Crystal record: Ir2PtCoAl4 (Amm2)

This crystal was modelled from Ir3CoAl4 (Cmmm; itself made from IrAl by substitution) by replacing 33.3% of the Ir by Pt in an ordered pattern.

Structure relaxed by r2SCAN in our DFT code. Relaxed separately: the hybrid HSE06 (our DFT code), the machine-learned potential SevenNet-0 and the hybrid HISS (our DFT code).

Computing times, on virtual CPUs of a shared AMD EPYC server
Method | k-points | One run
r2SCAN (our DFT code) | 7×7×8 | 89 s on 1 CPU
r2SCAN (VASP) | 7×7×8 | not given
TM (VASP) | 7×7×8 | not given
r2SCAN (our DFT code, second run) | 7×7×8 | 60 s on 1 CPU
HSE06 (our DFT code) | 6×6×7 | 65 s on 4 CPUs
HISS (our DFT code) | 6×6×7 | 60 s on 4 CPUs
SevenNet-0 | n/a | under 1 s on 1 CPU
One run is the wall time to compute the 8-atom cell from scratch, at fixed geometry with those k-points, plus any analysis of its bands, orbitals and charges, which differs between methods.

The properties listed below are for a state with no moment on Co. HSE06 tends to make a metal's bands too wide and its moments too large, so a GGA is often nearer to measurement. HISS tends to make a metal's bands too wide and its moments too large, so a GGA is often nearer to measurement. HISS is a doubly range-separated hybrid on PBE, with exact exchange only at middle range. The density of states is a broadened average over interpolated bands, and can be 20% or more from the value at the Fermi level itself.

Property | r2SCAN | HSE06 | SevenNet-0 | HISS
Formation energy (eV/atom) | −0.882 | −0.946 | −0.888 | n/a
Volume per atom (Å³) | 13.24 | 13.15 | 13.52 | 13.01
Bulk modulus (GPa) | 223 | 224 | 193 | 232
Density of states within 0.4 eV of E_F (states/eV per atom) | 0.29 | 0.21 | n/a | 0.19
Shear modulus (GPa) | 109 | 116 | 21 | 125
Debye temperature from elasticity (K) | 428 | 441 | 193 | 457

It has no band gap in r2SCAN. It has none in HSE06 or HISS either.

At 0 K, PBEsol in our DFT code finds no imaginary vibration at the zone centre, though SevenNet-0 finds a vibration that is very soft or unstable.

The crystal is orthorhombic (Amm2). Its primitive cell in extended XYZ format, in Å:
8
Lattice="3.212 -4.0655 0 3.212 4.0655 0 0 0 4.0542" pbc="T T T"
Al 4.774 2.019 0
Al 1.65 2.019 0
Al 4.78 0.006 2.027
Al 1.644 0.006 2.027
Co 3.212 -0.015 0
Pt 3.212 -1.987 2.027
Ir 3.212 2.002 2.027
Ir 3.212 -4.05 0